Crystal record: Y4OsCo6Sn6 (Im-3m)

The starting structure is that of Er4Os7Ge6 (Im-3m), with the Os on one of its sites replaced by Co, Ge replaced by Sn, and Er replaced by Y.

VASP relaxed the atoms and the lattice in PBE, with PBE PAW potentials (Co, Y_sv, Sn_d, Os), a 520 eV cutoff, Gaussian smearing of 0.1 eV and 5×5×5 k-points along the computed cell's own vectors. The spins are collinear and spin–orbit coupling is left out, so no moment has an orbital part. An atom's moment is the part within a sphere round it, so the atoms' moments needn't add up to the cell's.

Computing times, on virtual CPUs of a shared Intel Xeon server
Method | k-points | Work | Runs | Total CPU time
PBE (VASP) | 5×5×5 | 1 cell of 17 atoms, relaxed | 4 | 5.1 h
A total includes any relaxation, mostly from another method's geometry, and further runs for band edges, spin states, other properties or references, whose cells and meshes can differ.

The PBE formation energy is against the pure elements, each relaxed by the same method, and has no fitted corrections. In a test on known compounds, such values lay typically 0.05 eV per atom from measured enthalpies, and over 0.18 in one case of ten. It doesn't show whether the crystal is stable against other compounds.

The crystal is cubic (Im-3m). Its 17-atom cell in extended XYZ format, in Å:
17
Lattice="-4.2913 4.2913 4.2913 4.2913 -4.2913 4.2913 4.2913 4.2913 -4.2913" pbc="T T T"
Co 0 4.291 2.146
Co 0 2.146 4.291
Co 2.146 4.291 0
Co 4.291 2.146 0
Co 4.291 0 2.146
Co 2.146 0 4.291
Y 2.146 2.146 -2.146
Y 2.146 -2.146 2.146
Y -2.146 2.146 2.146
Y 2.146 2.146 2.146
Sn 0 0 5.814
Sn 0 2.769 0
Sn 2.769 0 0
Sn 0 0 2.769
Sn 0 5.814 0
Sn 5.814 0 0
Os 0 0 0

Spin moments in μB, in the same order of atoms:
PBE: 0.00 0.00 0.00 0.00 0.00 0.00 0.00 0.00 0.00 0.00 0.00 0.00 0.00 0.00 0.00 0.00 0.00

Property | Method and value
Net spin moment of the 17-atom cell | PBE gives 0.00 μB
Formation energy | PBE gives −0.321 eV/atom
Volume | PBE gives 18.59 Å³ per atom

In PBE the state given has no atom with a moment of 0.1 μB or more, and no gap or one of under 0.1 eV. Its spins started with sizes of 2.5 μB on Co. The crystal was first relaxed from a start with parallel spins, and two other patterns of signs were then tried at that geometry. Both ended with much the same moments as the first. An order that wasn't tried may lie lower. The relaxation kept the symmetry of the atoms and their starting spins. Any distortions of under 0.02 Å were then averaged out.